Crystal record: Mg2Hg2SeTe3 (Fmm2)

This crystal was derived from Mg2Cd2SeTe3 (Fmm2; itself made from CdTe by substitution) by replacing Cd by Hg.

How was it computed?
r2SCAN: meta-GGA DFT (VASP), gave the structure
PBEsol: plane-wave DFT (VASP), relaxed for itself
PET-OMAD-S: machine-learned potential, relaxed for itself

Computing times, on virtual CPUs of a shared server
Method | k-points | One run
r2SCAN (VASP) | 7×7×7 | not given
r2SCAN (GPAW) | 7×7×7 | 11 min on 8 CPUs
PBEsol (VASP) | 7×7×7 | not given
PET-OMAD-S | n/a | under 1 s on 1 CPU
One run is the wall time to compute the 8-atom cell from scratch, at fixed geometry with those k-points, plus any analysis of its bands, orbitals and charges, which differs between methods.

Spin-orbit coupling is left out of the properties listed below, though the crystal holds Hg and Te.

Where are the atoms?
The crystal is orthorhombic (Fmm2). Its primitive cell in extended XYZ format, in Å:
8
Lattice="-3.2297 3.2199 -6.3253 -3.2111 -3.2209 -6.3253 -6.4408 -0.001 0" pbc="T T T"
Mg -4.934 -1.503 -6.249
Mg -7.947 1.501 -6.249
Se -6.441 -0.001 -4.8
Hg -8.014 -1.579 -3.207
Hg -4.867 1.577 -3.207
Te -3.22 -0.001 -1.532
Te -9.661 -0.002 -7.858
Te -6.441 -0.001 -11.174

What is known of its stability?
At 0 K, PET-OMAD-S finds a vibration that is very soft or unstable.

What does the calculation predict?
Property | Method and value
Band gap (eV) | r2SCAN gives 0.94, PBEsol gives 0.54
Formation energy (eV/atom) | r2SCAN gives −0.665, PBEsol gives −0.522, PET-OMAD-S gives −0.519
Volume per atom (Å³) | r2SCAN gives 32.80, PBEsol gives 32.24, PET-OMAD-S gives 32.21
Bulk modulus (GPa) | PET-OMAD-S gives 39
Harmonic-mean electron mass (m_e) | r2SCAN gives 0.102

In r2SCAN the gap is direct; the valence edge is mainly Te p; the conduction edge is mainly Hg s and Te s. In GPAW, r2SCAN gives a band gap of 1.03 eV.